Crystal record: LaNiAuGa (R3m)

LaNiAuGa was built from LaNiCuGa (R3m) by replacing Cu by Au.

How was it computed?
r2SCAN: meta-GGA DFT (our DFT code), gave the structure
HSE06: hybrid DFT (our DFT code), relaxed for itself
PBEsol: plane-wave DFT (our DFT code), relaxed for itself
SevenNet-0: machine-learned potential, relaxed for itself

Computing times, on virtual CPUs of a shared AMD EPYC server
Method | k-points | One run
r2SCAN (our DFT code) | 10×10×10 | 79 s on 1 CPU
PBEsol (our DFT code) | 10×10×10 | 44 s on 1 CPU
r2SCAN+rVV10 (our DFT code) | 10×10×10 | 40 s on 1 CPU
M11-L (VASP) | 10×10×10 | not given
HSE06 (our DFT code) | 8×8×8 | 1.7 min on 4 CPUs
SevenNet-0 | n/a | under 1 s on 1 CPU
One run is the wall time to compute the 4-atom cell from scratch, at fixed geometry with those k-points, plus any analysis of its bands, orbitals and charges, which differs between methods.

The properties listed below are for a state with no moment on Ni. The Fermi velocity is from interpolated bands, which at times puts it 10 to 20% too low. HSE06 tends to make a metal's bands too wide and its moments too large, so a GGA is often nearer to measurement. The density of states is a broadened average over interpolated bands, and can be 20% or more from the value at the Fermi level itself.

Where are the atoms?
The crystal is trigonal, R3m (No. 160, hexagonal axes), with a = 4.306 Å, c = 15.281 Å. Its sites are Ni 3a (0, 0, 0.8011); Au 3a (0, 0, 0.2085); Ga 3a (0, 0, 0.4795); La 3a (0, 0, 0.0043).

What does the calculation predict?
Property | r2SCAN | HSE06 | PBEsol | SevenNet-0
Formation energy (eV/atom) | −0.586 | −0.591 | −0.559 | −0.623
Volume per atom (Å³) | 20.45 | 20.52 | 19.84 | 20.64
Bulk modulus (GPa) | n/a | n/a | 94 | 95
Density of states at E_F (states/eV per atom) | 0.59 | 0.54 | 0.63 | n/a
Shear modulus (GPa) | n/a | n/a | 28 | 26
Debye temperature from elasticity (K) | n/a | n/a | 209 | 206
Highest phonon at Γ (cm⁻¹) | 206 | 195 | 210 | 196
Mean Fermi velocity (10⁵ m/s) | 4.8 | 5.2 | 4.5 | n/a

It has no band gap in r2SCAN. It has none in HSE06 either.

What is known of its stability?
At 0 K, r2SCAN finds no imaginary vibration at the zone centre.